Relaxed structures: Ti5Al2C3

In Ti5Al2C3, one Al atom in 8 was replaced by Si, Zn or Ge. All runs used one cell of 40 atoms, in which the atoms and the lattice relaxed.

Si substituting for Al in Ti5Al2C3 (R-3m), 1 in 8, relaxed in r2SCAN:
{"group": "R3m", "cell": {"a": 6.126, "c": 48.146}, "sites": [["Al", "3a", 0, 0, 0.5964], ["Al", "9b", 0.0003, 0.5001, 0.5963], ["Al", "9b", 0.0058, 0.5029, 0.4039], ["C", "3a", 0, 0, 0.0009], ["C", "3a", 0, 0, 0.1392], ["C", "3a", 0, 0, 0.8597], ["C", "9b", 0.0001, 0.5001, 0.8597], ["C", "9b", 0.0008, 0.5004, 0.0006], ["C", "9b", 0.0009, 0.5005, 0.1394], ["Si", "3a", 0, 0, 0.404], ["Ti", "3a", 0, 0, 0.2154], ["Ti", "3a", 0, 0, 0.3102], ["Ti", "3a", 0, 0, 0.4995], ["Ti", "3a", 0, 0, 0.6907], ["Ti", "3a", 0, 0, 0.7841], ["Ti", "9b", 0.1667, 0.3333, 0.5487], ["Ti", "9b", 0.1671, 0.3343, 0.8328], ["Ti", "9b", 0.1673, 0.3347, 0.6436], ["Ti", "9b", 0.1674, 0.3348, 0.1167], ["Ti", "9b", 0.1675, 0.3349, 0.0248]]}

Si substituting for Al in Ti5Al2C3 (R-3m), 1 in 8, relaxed in PBEsol:
{"group": "R3m", "cell": {"a": 6.088, "c": 47.836}, "sites": [["Al", "3a", 0, 0, 0.9037], ["Al", "9b", 0.1668, 0.3336, 0.237], ["Al", "9b", 0.1694, 0.3388, 0.4293], ["C", "3a", 0, 0, 0.3608], ["C", "3a", 0, 0, 0.499], ["C", "3a", 0, 0, 0.6404], ["C", "9b", 0.1667, 0.3334, 0.9738], ["C", "9b", 0.1671, 0.3341, 0.8327], ["C", "9b", 0.1671, 0.3342, 0.6938], ["Si", "3a", 0, 0, 0.0959], ["Ti", "3a", 0, 0, 0.0005], ["Ti", "3a", 0, 0, 0.1897], ["Ti", "3a", 0, 0, 0.2847], ["Ti", "3a", 0, 0, 0.7158], ["Ti", "3a", 0, 0, 0.8093], ["Ti", "9b", 0, 0.5, 0.2848], ["Ti", "9b", 0.001, 0.5005, 0.0006], ["Ti", "9b", 0.0014, 0.5007, 0.1896], ["Ti", "9b", 0.0018, 0.5009, 0.7165], ["Ti", "9b", 0.002, 0.501, 0.8085]]}

Si substituting for Al in Ti5Al2C3 (R-3m), 1 in 8, relaxed in HSE06:
{"group": "R3m", "cell": {"a": 6.1, "c": 47.939}, "sites": [["Al", "3a", 0, 0, 0.5964], ["Al", "9b", 0.0001, 0.5, 0.5963], ["Al", "9b", 0.0058, 0.5029, 0.4039], ["C", "3a", 0, 0, 0.0009], ["C", "3a", 0, 0, 0.1392], ["C", "3a", 0, 0, 0.8597], ["C", "9b", 0.0001, 0.5001, 0.8597], ["C", "9b", 0.0007, 0.5004, 0.0007], ["C", "9b", 0.0009, 0.5004, 0.1394], ["Si", "3a", 0, 0, 0.404], ["Ti", "3a", 0, 0, 0.2153], ["Ti", "3a", 0, 0, 0.3103], ["Ti", "3a", 0, 0, 0.4994], ["Ti", "3a", 0, 0, 0.6906], ["Ti", "3a", 0, 0, 0.7842], ["Ti", "9b", 0.0001, 0.5, 0.2152], ["Ti", "9b", 0.1671, 0.3343, 0.8328], ["Ti", "9b", 0.1673, 0.3346, 0.6437], ["Ti", "9b", 0.1673, 0.3347, 0.1168], ["Ti", "9b", 0.1674, 0.3347, 0.0247]]}

Zn substituting for Al in Ti5Al2C3 (R-3m), 1 in 8, relaxed in r2SCAN:
{"group": "R3m", "cell": {"a": 6.126, "c": 48.532}, "sites": [["Al", "3a", 0, 0, 0.4038], ["Al", "9b", 0.1668, 0.3336, 0.7372], ["Al", "9b", 0.168, 0.336, 0.9295], ["C", "3a", 0, 0, 0.14], ["C", "3a", 0, 0, 0.8601], ["C", "3a", 0, 0, 0.9998], ["C", "9b", 0.1667, 0.3334, 0.4733], ["C", "9b", 0.1667, 0.3334, 0.3333], ["C", "9b", 0.1668, 0.3335, 0.1934], ["Ti", "3a", 0, 0, 0.2154], ["Ti", "3a", 0, 0, 0.3099], ["Ti", "3a", 0, 0, 0.5], ["Ti", "3a", 0, 0, 0.6903], ["Ti", "3a", 0, 0, 0.7845], ["Ti", "9b", 0.0001, 0.5, 0.5], ["Ti", "9b", 0.0003, 0.5001, 0.6902], ["Ti", "9b", 0.0004, 0.5002, 0.2155], ["Ti", "9b", 0.0011, 0.5006, 0.3097], ["Ti", "9b", 0.1667, 0.3334, 0.1178], ["Zn", "3a", 0, 0, 0.5961]]}

Zn substituting for Al in Ti5Al2C3 (R-3m), 1 in 8, relaxed in PBEsol:
{"group": "R3m", "cell": {"a": 6.088, "c": 48.223}, "sites": [["Al", "3a", 0, 0, 0.5961], ["Al", "9b", 0.0002, 0.5001, 0.5961], ["Al", "9b", 0.0032, 0.5016, 0.4039], ["C", "3a", 0, 0, 0.0002], ["C", "3a", 0, 0, 0.14], ["C", "3a", 0, 0, 0.8599], ["C", "9b", 0, 0.5, 0.8599], ["C", "9b", 0.0002, 0.5001, 0.0001], ["C", "9b", 0.0002, 0.5001, 0.14], ["Ti", "3a", 0, 0, 0.2154], ["Ti", "3a", 0, 0, 0.3098], ["Ti", "3a", 0, 0, 0.5], ["Ti", "3a", 0, 0, 0.6901], ["Ti", "3a", 0, 0, 0.7847], ["Ti", "9b", 0, 0.5, 0.2154], ["Ti", "9b", 0.1667, 0.3334, 0.8333], ["Ti", "9b", 0.1668, 0.3336, 0.6432], ["Ti", "9b", 0.1669, 0.3338, 0.1179], ["Ti", "9b", 0.1672, 0.3344, 0.0236], ["Zn", "3a", 0, 0, 0.4039]]}

Zn substituting for Al in Ti5Al2C3 (R-3m), 1 in 8, relaxed in HSE06:
{"group": "R3m", "cell": {"a": 6.101, "c": 48.393}, "sites": [["Al", "3a", 0, 0, 0.0962], ["Al", "9b", 0.0001, 0.5001, 0.0961], ["Al", "9b", 0.0021, 0.501, 0.9038], ["C", "3a", 0, 0, 0.36], ["C", "3a", 0, 0, 0.5001], ["C", "3a", 0, 0, 0.64], ["C", "9b", 0.0001, 0.5, 0.36], ["C", "9b", 0.0001, 0.5001, 0.64], ["C", "9b", 0.1667, 0.3333, 0.8333], ["Ti", "3a", 0, 0, 0], ["Ti", "3a", 0, 0, 0.19], ["Ti", "3a", 0, 0, 0.2848], ["Ti", "3a", 0, 0, 0.7153], ["Ti", "3a", 0, 0, 0.8097], ["Ti", "9b", 0, 0.5, 0.0001], ["Ti", "9b", 0.0001, 0.5001, 0.7153], ["Ti", "9b", 0.1668, 0.3335, 0.1431], ["Ti", "9b", 0.1668, 0.3336, 0.6181], ["Ti", "9b", 0.1672, 0.3343, 0.5234], ["Zn", "3a", 0, 0, 0.9039]]}

Ge substituting for Al in Ti5Al2C3 (R-3m), 1 in 8, relaxed in r2SCAN:
{"group": "R3m", "cell": {"a": 6.132, "c": 48.203}, "sites": [["Al", "3a", 0, 0, 0.5963], ["Al", "9b", 0.0001, 0.5, 0.5963], ["Al", "9b", 0.0045, 0.5022, 0.4039], ["C", "3a", 0, 0, 0.0006], ["C", "3a", 0, 0, 0.1394], ["C", "3a", 0, 0, 0.8598], ["C", "9b", 0.0001, 0.5, 0.8598], ["C", "9b", 0.0007, 0.5004, 0.0005], ["C", "9b", 0.0008, 0.5004, 0.1395], ["Ge", "3a", 0, 0, 0.404], ["Ti", "3a", 0, 0, 0.2154], ["Ti", "3a", 0, 0, 0.3101], ["Ti", "3a", 0, 0, 0.4996], ["Ti", "3a", 0, 0, 0.6906], ["Ti", "3a", 0, 0, 0.7842], ["Ti", "9b", 0.0001, 0.5, 0.2154], ["Ti", "9b", 0.1668, 0.3335, 0.0245], ["Ti", "9b", 0.1668, 0.3336, 0.117], ["Ti", "9b", 0.167, 0.334, 0.8329], ["Ti", "9b", 0.1671, 0.3342, 0.6435]]}

Ge substituting for Al in Ti5Al2C3 (R-3m), 1 in 8, relaxed in PBEsol:
{"group": "R3m", "cell": {"a": 6.094, "c": 47.896}, "sites": [["Al", "3a", 0, 0, 0.4037], ["Al", "9b", 0.1667, 0.3334, 0.7371], ["Al", "9b", 0.1688, 0.3376, 0.9293], ["C", "3a", 0, 0, 0.1403], ["C", "3a", 0, 0, 0.8605], ["C", "3a", 0, 0, 0.9993], ["C", "9b", 0.1667, 0.3334, 0.4737], ["C", "9b", 0.167, 0.334, 0.3328], ["C", "9b", 0.167, 0.3341, 0.1937], ["Ge", "3a", 0, 0, 0.5959], ["Ti", "3a", 0, 0, 0.2157], ["Ti", "3a", 0, 0, 0.3094], ["Ti", "3a", 0, 0, 0.5004], ["Ti", "3a", 0, 0, 0.6898], ["Ti", "3a", 0, 0, 0.7847], ["Ti", "9b", 0.0006, 0.5003, 0.2162], ["Ti", "9b", 0.0006, 0.5003, 0.3089], ["Ti", "9b", 0.0008, 0.5004, 0.5004], ["Ti", "9b", 0.0009, 0.5005, 0.6898], ["Ti", "9b", 0.1667, 0.3334, 0.1181]]}

Ge substituting for Al in Ti5Al2C3 (R-3m), 1 in 8, relaxed in HSE06:
{"group": "R3m", "cell": {"a": 6.105, "c": 48.006}, "sites": [["Al", "3a", 0, 0, 0.5963], ["Al", "9b", 0.0045, 0.5023, 0.4039], ["Al", "9b", 0.1667, 0.3335, 0.9296], ["C", "3a", 0, 0, 0.0006], ["C", "3a", 0, 0, 0.1395], ["C", "3a", 0, 0, 0.8598], ["C", "9b", 0.0001, 0.5001, 0.8598], ["C", "9b", 0.0006, 0.5003, 0.0005], ["C", "9b", 0.0008, 0.5004, 0.1395], ["Ge", "3a", 0, 0, 0.404], ["Ti", "3a", 0, 0, 0.2153], ["Ti", "3a", 0, 0, 0.3102], ["Ti", "3a", 0, 0, 0.4995], ["Ti", "3a", 0, 0, 0.6905], ["Ti", "3a", 0, 0, 0.7843], ["Ti", "9b", 0.0002, 0.5001, 0.2152], ["Ti", "9b", 0.1667, 0.3334, 0.0244], ["Ti", "9b", 0.1667, 0.3335, 0.1172], ["Ti", "9b", 0.167, 0.3341, 0.8329], ["Ti", "9b", 0.1671, 0.3342, 0.6436]]}
